Relaxed structures: Be2Si2PAs3

In Be2Si2PAs3, one As atom in 24 (site 2 of 2) was replaced by Ge or Sn. All runs used one cell of 64 atoms, in which the atoms and the lattice relaxed.

Be2Si2PAs3 (C2), relaxed in r2SCAN+D3(BJ)-ATM:
{"group": "C2", "cell": {"a": 11.72, "b": 5.261, "c": 5.254, "beta": 116.5}, "sites": [["As", "2a", 0, 0.242, 0], ["As", "4c", 0.2499, 0.2583, 0.7687], ["Be", "4c", 0.1219, 0.0007, 0.8639], ["P", "2b", 0, 0.7709, 0.5], ["Si", "4c", 0.1232, 0.5144, 0.379]]}

Ge substituting for As (site 2 of 2) in Be2Si2PAs3 (C2), 1 in 24, relaxed in r2SCAN (doubtful: the k-mesh, or the interpolation on it, may be too coarse):
64
Lattice="0.0065 -10.5595 0.0034 11.7716 -0.0073 -0.0132 -4.7068 5.2796 9.4517" pbc="T T T"
As 5.888 -6.64 -0.003
Be 4.128 -7.914 0.636
Be 10.021 -5.289 0.629
Be 4.146 -2.632 0.636
Be 10.012 0 0.643
As 8.281 -9.198 1.074
As 2.399 -6.554 1.096
As 8.304 -3.923 1.088
As 2.41 -1.277 1.087
Si 0.561 -7.847 1.792
Si 6.459 -5.198 1.783
Si 0.567 -2.559 1.784
Si 6.448 0.054 1.817
P 4.713 -9.124 2.341
P 10.598 -6.503 2.351
P 4.723 -3.844 2.36
P -1.167 -1.223 2.36
Si 8.86 -7.86 2.916
Si 2.988 -5.202 2.932
Si 8.839 -2.545 2.935
Si 2.984 0.08 2.924
As 7.026 -6.561 3.62
As 1.142 -3.916 3.623
As 1.134 1.36 3.627
Ge 7.002 -1.279 3.668
Be 5.293 -7.923 4.066
Be -0.588 -5.283 4.082
Be 5.267 -2.646 4.1
Be -0.599 -0.004 4.072
As 3.542 -6.64 4.723
As -2.336 -4.007 4.714
As 3.521 -1.36 4.72
As 9.408 1.256 4.704
Be 7.678 -5.28 5.353
Be 1.77 -2.638 5.365
Be 7.658 -0.002 5.401
Be 1.781 2.637 5.362
As 0.055 -6.563 5.813
As 5.935 -3.927 5.811
As 0.042 -1.277 5.818
As 5.933 1.364 5.81
Si 4.097 -5.211 6.522
Si -1.796 -2.575 6.508
Si 4.093 0.073 6.506
Si -1.796 2.71 6.505
P 8.247 -6.502 7.073
P 2.36 -3.853 7.079
P -3.52 -1.215 7.107
P 2.36 1.426 7.084
Si 6.512 -2.575 7.65
Si 0.629 -5.213 7.656
Si 0.625 0.073 7.656
Si 6.5 2.714 7.652
As 4.672 -1.282 8.343
As -1.211 -3.919 8.351
As -1.216 1.364 8.35
As 4.661 3.999 8.361
Be -2.941 -5.28 8.805
Be 2.938 -2.636 8.799
Be -2.945 0.005 8.818
Be 2.933 2.634 8.81
As -4.704 1.28 9.45
As 1.186 3.927 9.442
As -4.701 -4.005 9.454

Ge substituting for As (site 2 of 2) in Be2Si2PAs3 (C2), 1 in 24, relaxed in PBEsol (doubtful: the k-mesh, or the interpolation on it, may be too coarse):
64
Lattice="0.007 -10.515 0.0037 11.7315 -0.0078 -0.0074 -4.6864 5.2573 9.4121" pbc="T T T"
As 5.868 -6.626 0
Be 4.115 -7.881 0.637
Be 9.99 -5.27 0.634
Be 4.135 -2.623 0.638
Be 9.979 0 0.651
As 8.258 -9.16 1.058
As 2.399 -6.526 1.079
As 8.286 -3.906 1.074
As 2.411 -1.272 1.068
Si 0.56 -7.814 1.785
Si 6.439 -5.174 1.78
Si 0.566 -2.547 1.777
Si 6.429 0.052 1.819
P 4.7 -9.072 2.332
P 10.564 -6.463 2.347
P 4.708 -3.813 2.352
P -1.163 -1.205 2.35
Si 8.83 -7.827 2.908
Si 2.981 -5.179 2.921
Si 8.806 -2.53 2.929
Si 2.976 0.081 2.912
As 6.996 -6.533 3.624
As 1.133 -3.899 3.623
As 1.125 1.353 3.627
Ge 6.969 -1.273 3.682
Be 5.276 -7.891 4.049
Be -0.583 -5.263 4.061
Be 5.243 -2.641 4.083
Be -0.596 -0.006 4.053
As 3.534 -6.627 4.707
As -2.326 -4.004 4.691
As 3.509 -1.37 4.703
As 9.378 1.235 4.689
Be 7.657 -5.26 5.338
Be 1.766 -2.628 5.347
Be 1.78 2.624 5.345
Be 7.64 0.001 5.393
As 0.068 -6.535 5.775
As 5.926 -3.911 5.774
As 0.051 -1.272 5.781
As 5.923 1.359 5.774
Si 4.088 -5.189 6.501
Si -1.788 -2.563 6.481
Si 4.083 0.074 6.482
Si -1.787 2.701 6.477
P 8.223 -6.461 7.049
P 2.356 -3.823 7.052
P -3.504 -1.196 7.08
P 2.356 1.434 7.057
Si 0.632 -5.19 7.625
Si 6.494 -2.563 7.622
Si 0.627 0.074 7.625
Si 6.48 2.705 7.624
As -1.21 -3.902 8.331
As 4.652 -1.277 8.326
As -1.216 1.36 8.33
As 4.64 3.983 8.349
Be -2.928 -5.259 8.765
Be 2.93 -2.626 8.761
Be -2.931 0.004 8.781
Be 2.925 2.62 8.775
As -4.68 -4.004 9.413
As 7.048 1.252 9.402
As 1.188 3.897 9.407

Ge substituting for As (site 2 of 2) in Be2Si2PAs3 (C2), 1 in 24, relaxed in r2SCAN+D3(BJ)-ATM (doubtful: the k-mesh, or the interpolation on it, may be too coarse):
64
Lattice="0.0066 -10.5157 0.0034 11.7249 -0.0073 -0.013 -4.6881 5.2577 9.4136" pbc="T T T"
As 5.864 -6.615 -0.003
Be 4.111 -7.881 0.633
Be 9.982 -5.267 0.627
Be 4.13 -2.621 0.633
Be 9.973 0 0.641
As 8.249 -9.16 1.067
As 2.391 -6.527 1.089
As 8.272 -3.907 1.081
As 2.402 -1.272 1.08
Si 0.559 -7.815 1.785
Si 6.433 -5.177 1.776
Si 0.564 -2.549 1.777
Si 6.423 0.053 1.81
P 4.695 -9.083 2.332
P 10.556 -6.473 2.342
P 4.704 -3.824 2.35
P -1.162 -1.215 2.351
Si 8.824 -7.827 2.905
Si 2.977 -5.18 2.92
Si 8.804 -2.535 2.924
Si 2.972 0.08 2.912
As 6.997 -6.534 3.608
As 1.136 -3.9 3.611
As 1.129 1.354 3.615
Ge 6.973 -1.274 3.657
Be 5.272 -7.89 4.049
Be -0.585 -5.261 4.065
Be 5.245 -2.635 4.083
Be -0.596 -0.004 4.056
As 3.529 -6.616 4.705
As -2.327 -3.994 4.695
As 3.507 -1.358 4.701
As 9.371 1.248 4.685
Be 7.647 -5.258 5.331
Be 1.763 -2.627 5.343
Be 1.774 2.626 5.34
Be 7.628 -0.001 5.379
As 0.057 -6.536 5.787
As 5.913 -3.911 5.784
As 0.043 -1.272 5.792
As 5.91 1.358 5.783
Si 4.081 -5.19 6.496
Si -1.789 -2.564 6.482
Si 4.077 0.072 6.479
Si -1.789 2.699 6.478
P 8.215 -6.472 7.045
P 2.351 -3.834 7.051
P -3.506 -1.207 7.078
P 2.351 1.423 7.055
Si 0.627 -5.191 7.625
Si 6.486 -2.564 7.619
Si 0.623 0.073 7.625
Si 6.474 2.702 7.621
As -1.208 -3.903 8.32
As 4.652 -1.277 8.312
As -1.213 1.358 8.319
As 4.641 3.983 8.331
Be -2.929 -5.258 8.769
Be 2.926 -2.625 8.763
Be -2.934 0.005 8.783
Be 2.921 2.623 8.775
As -4.682 -3.991 9.415
As -4.685 1.272 9.411
As 1.181 3.908 9.404

Ge substituting for As (site 2 of 2) in Be2Si2PAs3 (C2), 1 in 24, relaxed in HSE06:
64
Lattice="0.0244 -10.5319 0.0112 11.7539 -0.0272 -0.0125 -4.7082 5.2668 9.4437" pbc="T T T"
As 5.889 -6.633 0
Be 4.131 -7.898 0.644
Be 10.014 -5.295 0.639
Be 4.145 -2.632 0.639
Be 9.999 -0.019 0.648
As 8.288 -9.19 1.069
As 2.414 -6.536 1.1
As 8.302 -3.93 1.081
As 2.413 -1.28 1.08
Si 0.574 -7.826 1.801
Si 6.46 -5.196 1.789
Si 0.573 -2.557 1.784
Si 6.426 0.049 1.8
P 4.72 -9.102 2.341
P 10.595 -6.506 2.355
P 4.737 -3.826 2.363
P -1.153 -1.216 2.353
Si 8.855 -7.859 2.919
Si 2.997 -5.187 2.941
Si 8.844 -2.563 2.934
Si 2.977 0.075 2.919
As 7.026 -6.558 3.624
As 1.148 -3.909 3.625
As 1.131 1.353 3.625
Ge 7.01 -1.274 3.653
Be 5.298 -7.916 4.069
Be -0.579 -5.276 4.085
Be 5.241 -2.656 4.131
Be -0.598 -0.011 4.071
As 3.552 -6.633 4.722
As -2.322 -4.001 4.711
As 3.517 -1.362 4.717
As 9.384 1.215 4.688
Be 7.678 -5.287 5.357
Be 1.767 -2.641 5.37
Be 7.633 -0.018 5.443
Be 1.773 2.622 5.362
As 0.066 -6.557 5.805
As 5.944 -3.93 5.812
As 0.047 -1.277 5.812
As 5.917 1.347 5.802
Si 4.098 -5.209 6.524
Si -1.789 -2.57 6.508
Si 4.081 0.063 6.512
Si -1.804 2.692 6.5
P 8.249 -6.504 7.071
P 2.364 -3.849 7.075
P -3.509 -1.212 7.114
P 2.354 1.419 7.08
Si 0.632 -5.207 7.651
Si 6.505 -2.584 7.658
Si 0.624 0.068 7.654
Si 6.487 2.69 7.651
As -1.204 -3.911 8.349
As 4.664 -1.293 8.343
As -1.217 1.356 8.347
As 4.65 3.978 8.353
Be -2.928 -5.27 8.805
Be 2.933 -2.642 8.797
Be -2.94 0.003 8.823
Be 2.925 2.617 8.806
As 7.056 1.244 9.429
As 1.176 3.903 9.423
As -4.683 -3.997 9.453

Sn substituting for As (site 2 of 2) in Be2Si2PAs3 (C2), 1 in 24, relaxed in r2SCAN:
64
Lattice="0.0274 -10.5808 0.0147 11.8026 -0.0306 -0.0244 -4.7387 5.2894 9.4879" pbc="T T T"
Be 4.129 -7.913 0.63
Be 10.064 -5.34 0.618
Be 4.172 -2.638 0.632
Be 10.039 -0.02 0.644
As 8.333 -9.206 1.053
As 2.405 -6.56 1.111
As 8.345 -3.981 1.061
As 2.437 -1.286 1.078
Si 6.42 0.127 1.713
Si 0.575 -7.869 1.807
Si 6.492 -5.227 1.791
Si 0.602 -2.571 1.783
P 4.711 -9.113 2.332
P -1.163 -6.52 2.378
P 4.75 -3.862 2.365
P -1.126 -1.237 2.357
Si 8.888 -7.895 2.922
Si 8.976 -2.649 2.906
Si 2.984 0.079 2.916
Si 3.005 -5.221 2.954
As 7.057 -6.592 3.629
As 1.159 -3.93 3.633
As 1.134 1.353 3.629
Sn 7.018 -1.287 3.698
Be 5.316 -7.944 4.079
Be -0.564 -5.318 4.105
Be -0.6 -0.018 4.088
Be 5.14 -2.76 4.197
As 3.562 -6.663 4.747
As -2.307 -4.047 4.746
As 3.495 -1.354 4.74
As 9.424 1.225 4.701
Be 7.709 -5.32 5.368
Be 1.755 -2.655 5.392
Be 1.779 2.624 5.379
Be 7.689 0.069 5.589
As 0.067 -6.601 5.831
As 0.033 -1.284 5.846
As 5.924 1.379 5.844
As 5.946 -3.984 5.855
Si -1.797 -2.587 6.536
Si 4.094 0.064 6.535
Si -1.812 2.709 6.531
Si 4.098 -5.251 6.569
P 8.278 -6.543 7.095
P 2.364 -3.874 7.102
P 2.359 1.416 7.109
P -3.524 -1.238 7.18
Si 0.624 -5.233 7.667
Si 6.521 -2.61 7.686
Si 0.619 0.067 7.686
Si 6.497 2.717 7.693
As -1.213 -3.932 8.376
As 4.684 -1.306 8.355
As -1.225 1.36 8.378
As 4.652 3.992 8.401
Be -2.943 -5.294 8.844
Be 2.941 -2.64 8.821
Be 2.929 2.623 8.844
Be -2.959 0.011 8.876
As 1.167 3.933 9.438
As -4.712 -4.019 9.5
As 1.172 -1.367 9.481
As 7.076 1.255 9.461

Sn substituting for As (site 2 of 2) in Be2Si2PAs3 (C2), 1 in 24, relaxed in PBEsol:
64
Lattice="0.0251 -10.5401 0.0149 11.7628 -0.028 -0.0057 -4.7066 5.2679 9.4334" pbc="T T T"
Be 4.113 -7.883 0.633
Be 10.033 -5.318 0.635
Be 4.159 -2.633 0.638
Be 10.004 -0.018 0.664
As 8.31 -9.172 1.049
As 2.402 -6.536 1.094
As 8.325 -3.96 1.058
As 2.438 -1.28 1.058
Si 6.4 0.121 1.727
Si 0.571 -7.84 1.799
Si 6.47 -5.204 1.794
Si 0.6 -2.559 1.775
P 4.696 -9.064 2.326
P -1.124 -1.217 2.346
P 10.604 -6.509 2.358
P 4.73 -3.838 2.357
Si 8.861 -7.862 2.923
Si 2.997 -5.203 2.941
Si 8.939 -2.631 2.913
Si 2.979 0.08 2.905
As 7.028 -6.564 3.639
As 1.152 -3.913 3.631
As 1.127 1.349 3.628
Sn 6.98 -1.282 3.724
Be 5.302 -7.916 4.064
Be -0.555 -5.301 4.078
Be -0.593 -0.017 4.066
Be 5.127 -2.756 4.167
As 3.558 -6.65 4.731
As -2.291 -4.047 4.717
As 3.489 -1.363 4.721
As 9.406 1.215 4.696
Be 7.693 -5.299 5.358
Be 1.758 -2.646 5.371
Be 1.788 2.611 5.359
Be 7.686 0.074 5.568
As 0.09 -6.572 5.786
As 5.946 -3.966 5.815
As 0.05 -1.278 5.801
As 5.925 1.377 5.804
Si 4.097 -5.228 6.546
Si -1.783 -2.577 6.502
Si 4.095 0.066 6.508
Si -1.79 2.703 6.493
P 8.261 -6.503 7.072
P 2.369 -3.843 7.071
P -3.498 -1.218 7.141
P 2.365 1.425 7.078
Si 0.637 -5.212 7.629
Si 0.63 0.068 7.648
Si 6.512 -2.597 7.655
Si 6.485 2.711 7.662
As -1.204 -3.918 8.348
As 4.673 -1.298 8.337
As -1.216 1.357 8.348
As 4.639 3.978 8.387
Be -2.923 -5.277 8.792
Be 2.942 -2.631 8.78
Be -2.936 0.01 8.826
Be 2.931 2.609 8.804
As 7.078 -4.049 9.437
As 1.182 -1.378 9.437
As 7.065 1.238 9.423
As 1.18 3.904 9.396

Sn substituting for As (site 2 of 2) in Be2Si2PAs3 (C2), 1 in 24, relaxed in r2SCAN+D3(BJ)-ATM:
64
Lattice="0.0281 -10.5367 0.0153 11.7557 -0.0313 -0.0243 -4.7202 5.2671 9.4487" pbc="T T T"
Be 4.113 -7.88 0.627
Be 10.025 -5.318 0.616
Be 4.156 -2.628 0.63
Be 9.999 -0.02 0.642
As 8.302 -9.169 1.046
As 2.398 -6.533 1.104
As 8.314 -3.965 1.055
As 2.429 -1.281 1.07
Si 6.394 0.127 1.706
Si 0.574 -7.837 1.801
Si 6.467 -5.206 1.785
Si 0.6 -2.561 1.775
P 4.692 -9.072 2.323
P -1.121 -1.228 2.347
P -1.158 -6.49 2.369
P 4.733 -3.842 2.355
Si 8.853 -7.863 2.911
Si 2.994 -5.198 2.942
Si 8.941 -2.639 2.895
Si 2.973 0.078 2.904
As 7.028 -6.566 3.617
As 1.154 -3.914 3.62
As 1.128 1.347 3.617
Sn 6.988 -1.284 3.686
Be 5.295 -7.911 4.063
Be -0.561 -5.296 4.088
Be -0.597 -0.018 4.072
Be 5.119 -2.749 4.182
As 3.549 -6.638 4.728
As -2.297 -4.034 4.727
As 3.48 -1.351 4.721
As 9.386 1.215 4.681
Be 7.679 -5.298 5.346
Be 1.747 -2.644 5.37
Be 1.773 2.612 5.357
Be 7.659 0.07 5.568
As 0.069 -6.575 5.805
As 5.925 -3.969 5.83
As 0.034 -1.279 5.82
As 5.901 1.373 5.816
Si 4.083 -5.23 6.543
Si -1.79 -2.577 6.509
Si 4.078 0.064 6.509
Si -1.805 2.697 6.504
P 8.246 -6.515 7.066
P 2.355 -3.855 7.073
P 2.349 1.413 7.08
P -3.51 -1.23 7.151
Si 0.622 -5.212 7.635
Si 6.495 -2.601 7.656
Si 0.616 0.066 7.654
Si 6.47 2.705 7.661
As -1.209 -3.916 8.345
As 4.664 -1.301 8.323
As -1.222 1.354 8.346
As 4.632 3.974 8.37
Be -2.931 -5.272 8.808
Be 2.929 -2.629 8.785
Be -2.947 0.011 8.84
Be 2.917 2.612 8.808
As 1.167 -1.365 9.443
As 7.048 1.245 9.421
As 1.162 3.912 9.399
As -4.693 -4.006 9.461

Sn substituting for As (site 2 of 2) in Be2Si2PAs3 (C2), 1 in 24, relaxed in HSE06:
64
Lattice="0.0275 -10.5598 0.0141 11.7848 -0.0307 -0.0198 -4.7279 5.2795 9.471" pbc="T T T"
As 0.027 -9.294 0.012
Be 4.123 -7.898 0.63
Be 10.05 -5.329 0.622
Be 4.166 -2.634 0.633
Be 10.024 -0.021 0.647
As 8.321 -9.19 1.05
As 2.405 -6.546 1.108
As 8.334 -3.97 1.06
As 2.436 -1.283 1.073
Si 6.406 0.127 1.709
Si 0.574 -7.853 1.805
Si 6.482 -5.215 1.792
Si 0.603 -2.566 1.78
P 4.704 -9.091 2.329
P 10.623 -6.535 2.354
P 4.745 -3.848 2.363
P -1.121 -1.23 2.352
Si 8.875 -7.88 2.92
Si 8.968 -2.643 2.905
Si 2.981 0.08 2.912
Si 3.004 -5.208 2.951
As 7.046 -6.579 3.629
As 1.157 -3.922 3.631
As 1.131 1.351 3.628
Sn 7.01 -1.282 3.695
Be 5.31 -7.929 4.072
Be -0.561 -5.309 4.095
Be -0.597 -0.019 4.08
Be 5.127 -2.756 4.196
As 3.56 -6.652 4.741
As -2.301 -4.043 4.737
As 3.489 -1.353 4.735
As 9.409 1.216 4.696
Be 7.701 -5.31 5.363
Be 1.753 -2.649 5.384
Be 1.78 2.619 5.371
Be 7.681 0.07 5.594
As 0.072 -6.588 5.817
As 5.945 -3.974 5.847
As 0.036 -1.281 5.833
As 5.917 1.376 5.832
Si -1.793 -2.581 6.525
Si 4.09 0.065 6.527
Si -1.808 2.703 6.519
Si 4.095 -5.239 6.56
P 8.269 -6.528 7.086
P 2.363 -3.862 7.091
P 2.357 1.417 7.098
P -3.514 -1.232 7.171
Si 0.627 -5.221 7.651
Si 6.515 -2.604 7.678
Si 0.621 0.068 7.673
Si 6.491 2.712 7.682
As 4.678 -1.301 8.348
As -1.21 -3.923 8.365
As -1.222 1.358 8.367
As 4.647 3.983 8.393
Be -2.935 -5.284 8.826
Be 2.939 -2.635 8.805
Be 2.928 2.617 8.828
Be -2.95 0.011 8.862
As 7.069 1.248 9.449
As 1.168 3.921 9.42
As 1.174 -1.367 9.467
